Crystal record: TiMo2NbC2 (Pm)

This crystal was derived from TiTa2NbC2 (Pm; itself made from Ta2C by substitution) by replacing Ta by Mo.

We optimised the atoms and lattice with plane-wave r2SCAN in our DFT code, keeping the symmetry. For comparison we relaxed it with the hybrid HSE06 (our DFT code).

Computing times, on virtual CPUs of a shared AMD EPYC server
Method | k-points | One run
r2SCAN (our DFT code) | 8×13×8 | 1.7 min on 1 CPU
r2SCAN+rVV10 (our DFT code) | 8×13×8 | 75 s on 1 CPU
TM (VASP) | 8×13×8 | not given
HSE06 (our DFT code) | 7×11×7 | 96 s on 4 CPUs
HISS (our DFT code) | 7×11×7 | 1.9 min on 4 CPUs
One run is the wall time to compute the 6-atom cell from scratch, at fixed geometry with those k-points, plus any analysis of its bands, orbitals and charges, which differs between methods.

The formation energy's elemental references include diamond-cubic C. The plasma energy is the unscreened one, from the bands' slopes on the Fermi surface, which was sampled on a fine grid of its own, and not on the k-mesh. It is not the plasmon's energy, which is shifted by transitions between bands. Among metals that have been measured, Drude fits to optical data mostly come within 10% of such values for simple and noble metals. They are up to about 40% lower for transition metals and their compounds, and lower still for strongly correlated ones. The mean over directions is a root mean square. The resistivity is only the part that phonons cause in a perfect, ordered crystal, by the Boltzmann equation with harmonic phonons and no thermal expansion. In tests, half of 74 compounds measured 1.1 to 2 times r2SCAN's value, or 1.2 to 2.1 times PBEsol's, in part from their defects. A quarter measured more, carbides often several times as much, and a few about a third less than was computed. The mean over directions is the inverse of the mean conductivity, and is near a polycrystal's value. HSE06 tends to make a metal's bands too wide and its moments too large, so a GGA is often nearer to measurement.

Property | Method and value
Formation energy (eV/atom) | r2SCAN gives −0.476, HSE06 gives −0.481
Volume per atom (Å³) | r2SCAN gives 12.93, HSE06 gives 12.71
Resistivity from phonons at 300 K (mean over directions), in μΩ cm | r2SCAN gives 27.9
Drude plasma energy (mean over directions), in eV | r2SCAN gives 3.64

It has no band gap in r2SCAN, and the states at the Fermi level are mainly Mo d and Ti d. It has none in HSE06 or HISS either.

At 0 K, r2SCAN finds no imaginary vibration in a supercell of 144 atoms.

The crystal is monoclinic, Pm (No. 6), with a = 4.772 Å, b = 3.076 Å, c = 5.285 Å, β = 90.7°. Its sites are C 1b (0.001, 1/2, 0.996), 1a (0.006, 0, 0.503); Ti 1b (0.259, 1/2, 0.675); Nb 1b (0.736, 1/2, 0.327); Mo 1a (0.239, 0, 0.174), 1a (0.760, 0, 0.826).